Relaxed structures: SiGe

Biaxial strain was applied to SiGe in the (001) plane. Positive strain is tensile. The atoms and the rest of the lattice relaxed, so that the only stress is the imposed one.

SiGe (F-43m), relaxed in PBE (CP2K):
{"group": "F-43m", "cell": {"a": 5.605}, "sites": [["Ge", "4d", 0.25, 0.25, 0.75], ["Si", "4b", 0, 0, 0.5]]}

SiGe (F-43m), -1% biaxial strain in the (001) plane, relaxed in PBEsol (Quantum ESPRESSO):
{"group": "I-4m2", "cell": {"a": 3.877, "c": 5.58}, "sites": [["Ge", "2c", 0, 0.5, 0.25], ["Si", "2b", 0, 0, 0.5]]}

SiGe (F-43m), -1% biaxial strain in the (001) plane, relaxed in LDA (our DFT code):
{"group": "I-4m2", "cell": {"a": 3.848, "c": 5.539}, "sites": [["Ge", "2c", 0, 0.5, 0.25], ["Si", "2b", 0, 0, 0.5]]}

SiGe (F-43m), -1% biaxial strain in the (001) plane, relaxed in r2SCAN (our DFT code):
{"group": "I-4m2", "cell": {"a": 3.882, "c": 5.584}, "sites": [["Ge", "2c", 0, 0.5, 0.25], ["Si", "2b", 0, 0, 0.5]]}

SiGe (F-43m), -1% biaxial strain in the (001) plane, relaxed in PBE (CP2K):
{"group": "I-4m2", "cell": {"a": 3.924, "c": 5.644}, "sites": [["Ge", "2c", 0, 0.5, 0.25], ["Si", "2b", 0, 0, 0.5]]}

SiGe (F-43m), -0.5% biaxial strain in the (001) plane, relaxed in PBEsol (Quantum ESPRESSO):
{"group": "I-4m2", "cell": {"a": 3.896, "c": 5.559}, "sites": [["Ge", "2c", 0, 0.5, 0.25], ["Si", "2b", 0, 0, 0.5]]}

SiGe (F-43m), -0.5% biaxial strain in the (001) plane, relaxed in LDA (our DFT code):
{"group": "I-4m2", "cell": {"a": 3.868, "c": 5.518}, "sites": [["Ge", "2c", 0, 0.5, 0.25], ["Si", "2b", 0, 0, 0.5]]}

SiGe (F-43m), -0.5% biaxial strain in the (001) plane, relaxed in r2SCAN (our DFT code):
{"group": "I-4m2", "cell": {"a": 3.901, "c": 5.564}, "sites": [["Ge", "2c", 0, 0.5, 0.25], ["Si", "2b", 0, 0, 0.5]]}

SiGe (F-43m), -0.5% biaxial strain in the (001) plane, relaxed in PBE (CP2K):
{"group": "I-4m2", "cell": {"a": 3.943, "c": 5.625}, "sites": [["Ge", "2c", 0, 0.5, 0.25], ["Si", "2b", 0, 0, 0.5]]}

SiGe (F-43m), +0.5% biaxial strain in the (001) plane, relaxed in PBEsol (Quantum ESPRESSO):
{"group": "I-4m2", "cell": {"a": 3.935, "c": 5.517}, "sites": [["Ge", "2d", 0, 0.5, 0.75], ["Si", "2b", 0, 0, 0.5]]}

SiGe (F-43m), +0.5% biaxial strain in the (001) plane, relaxed in LDA (our DFT code):
{"group": "I-4m2", "cell": {"a": 3.907, "c": 5.476}, "sites": [["Ge", "2c", 0, 0.5, 0.25], ["Si", "2b", 0, 0, 0.5]]}

SiGe (F-43m), +0.5% biaxial strain in the (001) plane, relaxed in r2SCAN (our DFT code):
{"group": "I-4m2", "cell": {"a": 3.941, "c": 5.526}, "sites": [["Ge", "2d", 0, 0.5, 0.75], ["Si", "2b", 0, 0, 0.5]]}

SiGe (F-43m), +0.5% biaxial strain in the (001) plane, relaxed in PBE (CP2K):
{"group": "I-4m2", "cell": {"a": 3.983, "c": 5.585}, "sites": [["Ge", "2c", 0, 0.5, 0.25], ["Si", "2b", 0, 0, 0.5]]}

SiGe (F-43m), +1% biaxial strain in the (001) plane, relaxed in PBEsol (Quantum ESPRESSO):
{"group": "I-4m2", "cell": {"a": 3.955, "c": 5.496}, "sites": [["Ge", "2c", 0, 0.5, 0.25], ["Si", "2b", 0, 0, 0.5]]}

SiGe (F-43m), +1% biaxial strain in the (001) plane, relaxed in LDA (our DFT code):
{"group": "I-4m2", "cell": {"a": 3.926, "c": 5.455}, "sites": [["Ge", "2c", 0, 0.5, 0.25], ["Si", "2b", 0, 0, 0.5]]}

SiGe (F-43m), +1% biaxial strain in the (001) plane, relaxed in r2SCAN (our DFT code):
{"group": "I-4m2", "cell": {"a": 3.96, "c": 5.506}, "sites": [["Ge", "2c", 0, 0.5, 0.25], ["Si", "2b", 0, 0, 0.5]]}

SiGe (F-43m), +1% biaxial strain in the (001) plane, relaxed in PBE (CP2K):
{"group": "I-4m2", "cell": {"a": 4.003, "c": 5.565}, "sites": [["Ge", "2c", 0, 0.5, 0.25], ["Si", "2b", 0, 0, 0.5]]}

SiGe (F-43m), +1% biaxial strain in the (001) plane, other dimensions held, relaxed in PBEsol (Quantum ESPRESSO):
{"group": "I-4m2", "cell": {"a": 3.955, "c": 5.538}, "sites": [["Ge", "2c", 0, 0.5, 0.25], ["Si", "2b", 0, 0, 0.5]]}

SiGe (F-43m), +1% biaxial strain in the (001) plane, other dimensions held, relaxed in LDA (our DFT code):
{"group": "I-4m2", "cell": {"a": 3.926, "c": 5.498}, "sites": [["Ge", "2c", 0, 0.5, 0.25], ["Si", "2b", 0, 0, 0.5]]}

SiGe (F-43m), +1% biaxial strain in the (001) plane, other dimensions held, relaxed in r2SCAN (our DFT code):
{"group": "I-4m2", "cell": {"a": 3.96, "c": 5.545}, "sites": [["Ge", "2c", 0, 0.5, 0.25], ["Si", "2b", 0, 0, 0.5]]}

SiGe (F-43m), +1% biaxial strain in the (001) plane, other dimensions held, relaxed in PBE (CP2K):
{"group": "I-4m2", "cell": {"a": 4.003, "c": 5.605}, "sites": [["Ge", "2c", 0, 0.5, 0.25], ["Si", "2b", 0, 0, 0.5]]}
